Relaxed structures from a DFT study of interstitial Al in As2Se3 (C2/m)

They can include metastable forms and reference structures, such as a clean host or a free molecule. Learned potentials proposed many of the starting structures, and made any amorphous part.

A periodic cell (AlAs40Se60, charge +3), relaxed in r2SCAN+rVV10:
101
Lattice="-13.6814 0 -0.0324 -6.0329 9.333 -9.487 -6.0329 -9.333 -9.487" pbc="T T T"
Se -13.885 0.023 -18.604
As -16.246 0.026 -17.631
Se -11.826 -1.851 -16.223
Se -18.696 -0.01 -16.231
Se -11.819 1.921 -16.184
Se -15.439 -1.856 -15.789
Se -22.277 0.018 -15.848
Se -15.53 1.859 -15.73
As -17.668 -1.889 -14.857
As -10.838 -3.728 -14.844
As -10.821 0.023 -14.847
As -17.749 1.822 -14.827
As -10.822 3.791 -14.817
As -14.103 -3.737 -13.645
As -20.902 -1.866 -13.585
As -14.058 0.016 -13.592
As -20.919 1.847 -13.568
As -14.06 3.744 -13.581
Se -16.314 -3.732 -12.685
Se -16.306 3.733 -12.669
Se -9.468 -5.594 -12.643
Se -9.464 -1.867 -12.646
Se -16.309 -0.022 -12.622
Se -9.465 1.865 -12.609
Se -9.438 5.601 -12.639
Se -13.093 -5.616 -12.251
Se -19.925 -3.734 -12.215
Se -13.092 -1.859 -12.242
Se -19.927 -0.016 -12.183
Se -13.076 1.872 -12.189
Se -19.852 3.7 -12.183
Se -13.08 5.604 -12.192
As -15.55 -5.723 -10.892
As -15.555 -1.747 -10.894
As -8.712 -7.495 -10.783
As -8.689 -3.735 -10.831
As -8.709 0.024 -10.784
As -15.489 1.925 -10.769
As -15.545 5.598 -10.795
As -8.703 3.715 -10.699
As -8.704 7.482 -10.695
Se -17.906 -5.612 -9.922
Se -17.911 -1.864 -9.922
Se -11.052 -7.454 -9.796
Se -11.032 -3.735 -9.828
Se -11.049 -0.017 -9.796
Se -17.881 1.876 -9.811
Se -11.033 3.734 -9.786
Se -17.893 5.6 -9.808
Se -11.034 7.466 -9.781
Se -14.675 -7.506 -9.195
Se -14.677 0.041 -9.19
Se -14.675 3.754 -9.158
Se -14.675 7.457 -9.16
Se -7.838 -5.597 -9.148
Se -14.694 -3.73 -9.065
Se -7.837 -1.862 -9.148
Se -7.857 1.851 -9.114
Se -7.842 5.605 -9.101
As -17.179 -3.731 -8.476
As -17.021 -7.567 -8.237
As -10.13 -5.568 -8.24
As -10.128 -1.885 -8.237
As -17.017 0.107 -8.233
As -17.036 3.775 -8.163
As -17.034 7.435 -8.16
As -10.214 1.849 -8.145
As -10.182 5.604 -8.131
Se -12.66 -5.47 -6.693
Se -5.812 -3.728 -6.692
Se -12.654 -2.002 -6.695
Se -5.793 -0.047 -6.69
Se -12.671 1.882 -6.74
Se -5.792 3.722 -6.735
Se -12.644 5.603 -6.745
Al -14.695 -3.734 -6.559
Se -16.244 1.847 -6.364
Se -16.184 -5.7 -6.273
Se -9.307 -3.735 -6.311
Se -16.187 -1.771 -6.272
Se -9.408 3.719 -6.302
Se -16.252 5.599 -6.338
Se -9.502 0.005 -6.244
As -4.788 1.853 -5.359
As -11.637 3.763 -5.369
As -11.442 -3.731 -5.258
As -4.796 -1.914 -5.328
As -11.721 0.051 -5.339
As -8.036 -1.88 -4.1
As -14.888 0.014 -4.084
As -8.034 1.842 -4.113
As -14.874 3.727 -4.098
As -14.809 -3.734 -3.891
Se -10.283 -1.865 -3.186
Se -3.431 0.009 -3.121
Se -10.282 1.897 -3.135
Se -13.824 -1.83 -2.693
Se -7.051 -0.008 -2.707
Se -13.896 1.884 -2.699
As -9.462 -0.061 -1.283
Se -11.852 -0.013 -0.321

A periodic cell (AlAs20Se30, charge +3), relaxed in r2SCAN+rVV10:
51
Lattice="-0.8078 0 9.4708 6.8407 -9.333 0.0162 6.8407 9.333 0.0162" pbc="T T T"
Se 5.135 -1.867 0.244
Se 5.043 -5.568 0.316
Se 5.042 1.835 0.321
Se 11.902 0.063 0.47
Se 5.06 5.539 0.451
As 9.475 -3.819 1.208
As 2.813 -1.865 1.236
As 9.479 0.09 1.21
As 2.766 1.84 1.356
As 9.606 3.761 1.366
Al 11.935 -1.867 1.822
Se 6.935 -3.718 2.555
Se 6.936 -0.014 2.555
Se 7.039 -7.429 2.72
Se 7.041 3.694 2.719
Se 7.263 7.465 2.793
Se 10.189 1.801 3.242
Se 3.348 3.796 3.225
Se 3.439 -3.813 3.305
Se 3.438 0.077 3.301
Se 10.22 -1.87 3.509
As 7.71 -1.866 3.886
As 7.934 -5.531 4.015
As 7.934 1.797 4.016
As 1.216 0.159 4.14
As 8.058 5.437 4.158
As 4.874 -5.615 5.383
As 4.808 -1.866 5.386
As 11.735 0.001 5.43
As 4.878 1.882 5.388
As 4.898 5.596 5.419
Se 2.592 -1.865 6.302
Se 2.594 1.918 6.32
Se 9.433 3.68 6.335
Se 9.488 -3.714 6.378
Se 9.486 -0.021 6.377
Se 5.79 -3.75 6.75
Se 5.867 7.467 6.744
Se 5.823 -7.443 6.799
Se 5.789 0.015 6.755
Se 5.826 3.707 6.803
As 10.143 -1.868 8.048
As 10.155 2.01 8.038
As 3.311 3.588 8.026
As 3.412 -3.708 8.175
As 3.411 -0.026 8.178
Se 7.871 -1.869 9.055
Se 7.885 -5.617 9.159
Se 1.052 -0.051 9.237
Se 7.885 1.882 9.158
Se 7.895 5.645 9.251

A periodic cell (AlAs40Se60, charge +3), relaxed in r2SCAN+rVV10:
101
Lattice="-13.6814 0 -0.0324 -6.0329 9.333 -9.487 -6.0329 -9.333 -9.487" pbc="T T T"
Se -13.885 0.015 -18.679
As -16.218 -0.011 -17.716
Se -11.831 -1.867 -16.268
Se -18.706 -0.022 -16.343
Se -11.865 1.866 -16.257
Se -15.466 -1.871 -15.855
Se -22.306 0.01 -15.876
Se -15.467 1.833 -15.832
As -17.724 -1.865 -14.963
As -17.718 1.797 -14.953
As -10.844 -3.734 -14.865
As -10.849 0.007 -14.868
As -10.887 3.736 -14.898
As -14.084 -3.745 -13.662
As -20.948 -1.871 -13.653
As -14.079 -0.004 -13.66
As -20.952 1.887 -13.643
As -14.081 3.743 -13.644
Se -9.52 -5.613 -12.702
Se -16.332 -3.7 -12.692
Se -9.505 -1.868 -12.742
Se -16.329 -0.034 -12.696
Se -9.519 1.884 -12.705
Se -16.357 3.704 -12.667
Se -9.499 5.599 -12.636
Se -13.114 -5.622 -12.267
Se -19.973 -3.752 -12.279
Se -13.082 -1.874 -12.315
Se -19.977 0.015 -12.276
Se -13.118 1.881 -12.26
Se -13.121 5.6 -12.261
Se -19.954 3.714 -12.229
As -15.673 -1.872 -11.028
As -15.625 2.045 -10.957
As -15.622 -5.789 -10.949
As -8.707 -3.774 -10.866
As -8.705 0.033 -10.868
As -8.73 -7.509 -10.833
As -8.733 3.767 -10.838
As -15.565 5.668 -10.79
As -8.718 7.461 -10.817
Se -17.921 -1.875 -9.97
Se -17.922 -5.599 -9.884
Se -17.928 1.857 -9.886
Se -17.927 5.61 -9.85
Se -11.057 7.464 -9.858
Se -11.068 -7.453 -9.836
Se -11.051 -3.704 -9.805
Se -11.054 -0.04 -9.807
Se -11.071 3.714 -9.838
Se -7.792 -1.862 -9.292
Se -14.721 -7.497 -9.217
Se -7.856 -5.568 -9.206
Se -7.859 1.843 -9.21
Se -14.722 3.763 -9.217
Se -7.853 5.586 -9.194
Se -14.706 7.468 -9.201
Se -14.675 -3.802 -9.12
Se -14.681 0.076 -9.111
As -17.119 -3.833 -8.321
As -10.071 -1.863 -8.317
As -17.114 0.11 -8.314
As -17.043 -7.522 -8.183
As -10.171 -5.628 -8.229
As -10.176 1.9 -8.231
As -17.044 3.793 -8.189
As -10.186 5.612 -8.231
As -17.112 7.468 -8.205
Al -14.607 -1.867 -7.786
Se -5.897 -3.727 -6.871
Se -5.907 0.007 -6.864
Se -12.675 5.622 -6.855
Se -12.669 -5.664 -6.783
Se -12.675 1.926 -6.78
Se -5.835 3.736 -6.763
Se -12.49 -1.876 -6.718
Se -16.324 -5.587 -6.39
Se -16.323 1.849 -6.392
Se -16.271 5.582 -6.393
Se -9.437 3.76 -6.348
Se -9.435 -3.792 -6.244
Se -9.439 0.057 -6.246
Se -16.294 -1.866 -6.096
As -5.092 -1.858 -5.525
As -11.687 3.806 -5.466
As -11.631 -3.898 -5.359
As -11.636 0.161 -5.361
As -4.853 1.875 -5.408
As -8.05 1.845 -4.16
As -14.921 3.706 -4.156
As -14.91 -3.745 -4.115
As -8.112 -1.869 -4.144
As -14.908 0.002 -4.114
Se -10.343 -1.869 -3.186
Se -10.323 1.9 -3.181
Se -3.463 0.01 -3.146
Se -13.905 -1.871 -2.773
Se -7.089 -0.004 -2.777
Se -13.916 1.882 -2.748
As -9.538 -0.075 -1.304
Se -11.897 -0.018 -0.36

A periodic cell (AlAs20Se30, charge +1), relaxed in r2SCAN+rVV10:
51
Lattice="-0.8078 0 9.4708 6.8407 -9.333 0.0162 6.8407 9.333 0.0162" pbc="T T T"
Se 5.004 -5.6 0.237
Se 4.971 -1.88 0.258
Se 11.839 0.02 0.256
Se 4.978 1.881 0.282
Se 4.962 5.641 0.257
As 9.448 -3.635 1.21
As 2.617 -1.936 1.188
As 2.64 1.881 1.24
As 9.563 0.064 1.349
As 9.571 3.698 1.352
Se 7.045 -7.459 2.701
Se 7.029 -3.712 2.729
Se 7.033 7.467 2.728
Se 7.143 3.7 2.845
Se 7.139 0.064 2.85
Se 10.552 1.876 2.984
Se 3.474 -3.711 3.251
Se 10.309 -1.865 3.263
Se 3.419 -0.017 3.308
Se 3.414 3.77 3.305
As 7.893 -5.557 4.065
As 8.08 -1.842 4.133
As 1.056 -0.02 4.05
As 8.356 1.882 4.141
As 8.084 5.603 4.13
Al 3.808 1.877 4.721
As 4.715 -5.591 5.363
As 4.789 -1.865 5.437
As 11.556 0.015 5.382
As 4.777 5.623 5.434
As 6.067 1.882 5.658
Se 9.381 -3.738 6.314
Se 2.551 -1.84 6.299
Se 9.319 0.004 6.263
Se 9.323 3.754 6.27
Se 2.235 1.876 6.456
Se 5.645 -7.456 6.774
Se 5.705 -3.757 6.78
Se 5.697 7.511 6.782
Se 5.823 -0.136 7.01
Se 5.812 3.897 7.011
As 3.279 0.046 8.102
As 10.14 1.878 8.138
As 3.275 3.709 8.107
As 3.334 -3.704 8.15
As 10.166 -1.871 8.166
Se 7.784 -5.602 9.224
Se 7.793 -1.899 9.187
Se 0.953 0.019 9.204
Se 7.805 5.653 9.187
Se 7.808 1.881 9.267

A periodic cell (AlAs20Se30, charge +3), relaxed in HSE06:
51
Lattice="-0.8078 0 9.4708 6.8407 -9.333 0.0162 6.8407 9.333 0.0162" pbc="T T T"
Al 6.84 -3.732 0.023
Se 5.081 -5.54 0.239
Se 5.084 -1.916 0.243
Se 11.834 0.006 0.299
Se 4.989 1.86 0.281
Se 5.044 5.6 0.286
As 2.7 -1.936 1.344
As 9.678 -3.731 1.419
As 9.558 0.137 1.38
As 2.715 1.729 1.365
As 9.538 3.808 1.364
Se 7.081 -7.533 2.684
Se 7.05 -3.734 2.652
Se 7.08 0.066 2.678
Se 7.16 3.752 2.657
Se 7.16 7.449 2.66
Se 3.454 -3.735 3.183
Se 3.439 0.008 3.172
Se 10.277 1.857 3.192
Se 3.418 3.716 3.238
Se 10.257 -1.853 3.252
As 8.021 -5.659 3.988
As 8.018 -1.809 3.983
As 1.2 -0.018 4.036
As 8.037 1.884 4.049
As 8.081 5.601 4.077
As 4.788 5.598 5.425
As 4.859 -5.656 5.523
As 4.858 -1.81 5.522
As 11.678 -0.016 5.471
As 4.834 1.882 5.454
Se 9.418 -3.732 6.322
Se 2.618 -1.852 6.251
Se 9.438 0.012 6.333
Se 2.595 1.856 6.316
Se 9.46 3.72 6.275
Se 5.797 -7.532 6.823
Se 5.796 0.065 6.825
Se 5.711 3.75 6.845
Se 5.711 7.448 6.847
Se 5.826 -3.732 6.86
As 3.198 -3.738 8.084
As 3.319 0.136 8.125
As 10.157 1.726 8.14
As 3.335 3.804 8.141
As 10.184 -1.938 8.159
Se 1.044 0.006 9.207
Se 7.885 1.856 9.222
Se 7.831 5.598 9.218
Se 7.791 -5.546 9.265
Se 7.793 -1.925 9.27

A periodic cell (AlAs20Se30, charge +2, net moment 1 μB), relaxed in HSE06:
51
Lattice="-0.8078 0 9.4708 6.8407 -9.333 0.0162 6.8407 9.333 0.0162" pbc="T T T"
Se 4.967 -5.572 0.336
Se 4.978 -1.893 0.336
Se 11.837 0.083 0.314
Se 4.997 1.788 0.302
Se 4.966 5.605 0.377
As 9.421 -3.733 0.941
As 2.707 -1.932 1.281
As 9.552 0.134 1.318
As 2.712 1.736 1.299
As 9.537 3.804 1.298
Se 7.068 -7.31 2.737
Se 7.077 -0.17 2.747
Se 7.083 -3.739 2.775
Se 7.017 3.93 2.848
Se 7.029 7.303 2.84
Al 5.047 5.599 2.861
Se 3.5 -3.731 3.171
Se 3.291 0.04 3.225
Se 10.134 1.823 3.244
Se 10.393 -1.795 3.279
Se 3.548 3.658 3.263
As 8.091 -5.51 4.09
As 8.097 -1.973 4.093
As 1.054 0.165 4.057
As 7.903 1.681 4.081
As 8.173 5.609 4.218
As 4.858 -5.582 5.441
As 4.864 -1.882 5.446
As 11.692 0.052 5.432
As 4.864 1.817 5.42
As 4.952 5.599 5.57
Se 9.542 -3.734 6.283
Se 2.614 -1.868 6.278
Se 2.625 1.862 6.341
Se 9.449 3.744 6.289
Se 9.454 0.002 6.354
Se 5.867 7.551 6.748
Se 5.779 -7.426 6.814
Se 5.793 -3.734 6.79
Se 5.788 -0.038 6.818
Se 5.874 3.648 6.753
As 3.302 -3.733 8.069
As 10.17 -1.689 8.081
As 3.334 3.554 8.068
As 3.387 -0.061 8.211
As 10.222 1.927 8.228
Se 7.89 -5.621 9.026
Se 7.887 -1.849 9.026
Se 1.048 -0.017 9.184
Se 7.883 1.882 9.206
Se 7.873 5.6 9.16

A periodic cell (AlAs20Se30, charge +1), relaxed in HSE06:
51
Lattice="-0.8078 0 9.4708 6.8407 -9.333 0.0162 6.8407 9.333 0.0162" pbc="T T T"
Se 4.998 -5.59 0.299
Se 4.945 -1.881 0.317
Se 11.786 0.032 0.335
Se 4.961 1.754 0.762
Se 4.965 5.721 0.759
As 2.619 -1.876 1.338
As 9.42 -3.737 1.379
As 9.464 0.025 1.353
As 2.576 1.884 1.369
As 9.519 3.744 1.371
Se 7.006 0.009 2.71
Se 7.086 3.74 2.716
Se 7.006 7.471 2.711
Se 6.868 -7.476 2.808
Se 6.869 -3.707 2.805
Se 3.266 0.008 3.245
Se 3.201 3.741 3.229
Se 3.374 -3.698 3.267
Se 10.113 -1.862 3.257
Se 10.214 1.844 3.285
As 7.81 -5.591 4.119
As 7.874 -1.845 4.088
As 1.028 -0.007 4.076
As 7.979 1.874 4.076
As 7.98 5.606 4.078
As 4.712 1.815 5.23
As 4.716 5.667 5.228
As 4.749 -5.592 5.454
As 4.779 -1.852 5.452
As 11.623 0.002 5.465
Se 2.505 1.853 6.239
Se 5.885 3.74 6.237
Se 9.351 -3.7 6.257
Se 9.365 3.741 6.332
Se 2.565 -1.796 6.403
Se 9.407 -0.056 6.418
Se 5.754 0.056 6.674
Se 5.76 7.425 6.67
Se 5.707 -7.456 6.805
Se 5.704 -3.726 6.807
Al 2.738 3.741 7.697
As 3.277 -3.768 8.219
As 10.118 -1.736 8.224
As 3.273 -0.112 8.214
As 10.118 1.919 8.239
As 4.799 3.737 8.96
Se 7.757 -5.595 9.245
Se 7.847 -1.812 9.188
Se 0.999 -0.041 9.177
Se 7.808 1.911 9.283
Se 7.806 5.567 9.284

A periodic cell (AlAs20Se30, charge +3), relaxed in DD-RSH-CAM:
51
Lattice="-0.8078 0 9.4708 6.8407 -9.333 0.0162 6.8407 9.333 0.0162" pbc="T T T"
Al 6.84 -3.731 0.024
Se 5.065 -5.533 0.254
Se 5.066 -1.925 0.258
Se 11.84 0.002 0.303
Se 4.994 1.863 0.286
Se 5.054 5.599 0.291
As 9.683 -3.732 1.413
As 2.674 -1.92 1.362
As 9.545 0.124 1.377
As 2.701 1.744 1.362
As 9.514 3.79 1.381
Se 7.052 -3.734 2.649
Se 7.081 -7.519 2.687
Se 7.081 0.051 2.679
Se 7.15 3.752 2.666
Se 7.15 7.449 2.669
Se 3.448 -3.735 3.185
Se 10.272 -1.858 3.244
Se 3.44 0.007 3.182
Se 10.278 1.859 3.204
Se 3.435 3.722 3.23
As 8.026 -5.647 4.002
As 8.021 -1.821 3.998
As 1.2 -0.012 4.047
As 8.035 1.877 4.058
As 8.08 5.601 4.104
As 4.836 1.875 5.443
As 4.789 5.599 5.397
As 4.854 -5.644 5.508
As 4.854 -1.822 5.506
As 11.68 -0.008 5.459
Se 9.425 -3.732 6.319
Se 2.604 -1.857 6.259
Se 9.439 0.01 6.322
Se 2.595 1.858 6.304
Se 9.444 3.724 6.282
Se 5.796 -7.518 6.822
Se 5.793 0.051 6.823
Se 5.719 3.751 6.836
Se 5.722 7.448 6.837
Se 5.823 -3.732 6.863
As 3.194 -3.737 8.091
As 10.208 -1.921 8.143
As 3.332 0.122 8.129
As 10.17 1.74 8.144
As 3.359 3.786 8.125
Se 1.038 0.003 9.203
Se 7.88 1.861 9.218
Se 7.822 5.598 9.214
Se 7.806 -5.538 9.251
Se 7.811 -1.932 9.256

A periodic cell (AlAs20Se30, charge +2, net moment 1 μB), relaxed in DD-RSH-CAM:
51
Lattice="-0.8078 0 9.4708 6.8407 -9.333 0.0162 6.8407 9.333 0.0162" pbc="T T T"
Se 4.975 -5.572 0.331
Se 4.985 -1.894 0.332
Se 11.841 0.077 0.309
Se 5.002 1.793 0.298
Se 4.968 5.604 0.36
As 9.412 -3.733 0.952
As 2.706 -1.927 1.286
As 9.546 0.123 1.316
As 2.706 1.746 1.298
As 9.536 3.799 1.302
Se 7.073 -7.316 2.735
Se 7.081 -0.16 2.745
Se 7.086 -3.738 2.769
Se 7.032 3.922 2.847
Se 7.041 7.3 2.839
Al 5.056 5.598 2.856
Se 3.518 -3.732 3.179
Se 3.298 0.038 3.232
Se 10.403 -1.789 3.279
Se 10.141 1.826 3.251
Se 3.558 3.652 3.264
As 8.089 -5.512 4.096
As 8.096 -1.968 4.099
As 1.057 0.161 4.068
As 7.907 1.689 4.094
As 8.192 5.606 4.237
As 4.855 -5.579 5.429
As 4.861 -1.885 5.433
As 11.689 0.056 5.421
As 4.861 1.812 5.41
As 4.955 5.6 5.57
Se 9.533 -3.734 6.274
Se 2.605 -1.865 6.271
Se 9.444 0.008 6.345
Se 2.615 1.856 6.332
Se 9.441 3.74 6.282
Se 5.773 -7.423 6.812
Se 5.786 -3.734 6.791
Se 5.783 -0.041 6.816
Se 5.862 3.64 6.763
Se 5.855 7.56 6.758
As 3.305 -3.732 8.074
As 10.174 -1.697 8.081
As 3.338 3.562 8.068
As 3.387 -0.056 8.207
As 10.222 1.922 8.223
Se 7.88 -5.625 9.034
Se 7.876 -1.845 9.034
Se 1.041 -0.019 9.189
Se 7.875 1.884 9.21
Se 7.865 5.6 9.166

A periodic cell (AlAs20Se30, charge +1), relaxed in DD-RSH-CAM:
51
Lattice="-0.8078 0 9.4708 6.8407 -9.333 0.0162 6.8407 9.333 0.0162" pbc="T T T"
Se 4.991 -5.588 0.294
Se 4.939 -1.879 0.313
Se 11.786 0.033 0.331
Se 4.962 1.726 0.727
Se 4.969 5.745 0.723
As 2.608 -1.873 1.341
As 9.411 -3.723 1.395
As 9.459 0.021 1.353
As 2.562 1.869 1.386
As 9.518 3.742 1.373
Se 7.007 0.012 2.711
Se 7.083 3.738 2.73
Se 7.004 7.465 2.717
Se 6.877 -7.472 2.78
Se 6.882 -3.708 2.777
Se 3.232 3.741 3.244
Se 3.396 -3.702 3.264
Se 10.126 -1.864 3.263
Se 3.277 0.011 3.251
Se 10.238 1.847 3.284
As 7.825 -5.591 4.115
As 7.878 -1.842 4.09
As 1.03 -0.01 4.077
As 8.001 1.875 4.093
As 8.003 5.599 4.096
As 4.707 1.808 5.241
As 4.713 5.675 5.239
As 4.736 -5.591 5.429
As 4.775 -1.849 5.449
As 11.623 0.003 5.461
Se 2.494 1.848 6.245
Se 9.342 -3.695 6.265
Se 5.88 3.739 6.255
Se 9.345 3.741 6.31
Se 2.552 -1.794 6.38
Se 9.401 -0.057 6.399
Se 5.739 0.058 6.71
Se 5.748 7.426 6.702
Se 5.699 -7.451 6.804
Se 5.693 -3.729 6.808
Al 2.722 3.74 7.711
As 3.278 -3.748 8.201
As 10.131 -1.767 8.226
As 3.282 -0.081 8.219
As 10.122 1.901 8.221
As 4.826 3.734 8.949
Se 7.838 -1.826 9.199
Se 0.986 -0.027 9.19
Se 7.743 -5.592 9.258
Se 7.807 1.902 9.275
Se 7.803 5.574 9.278
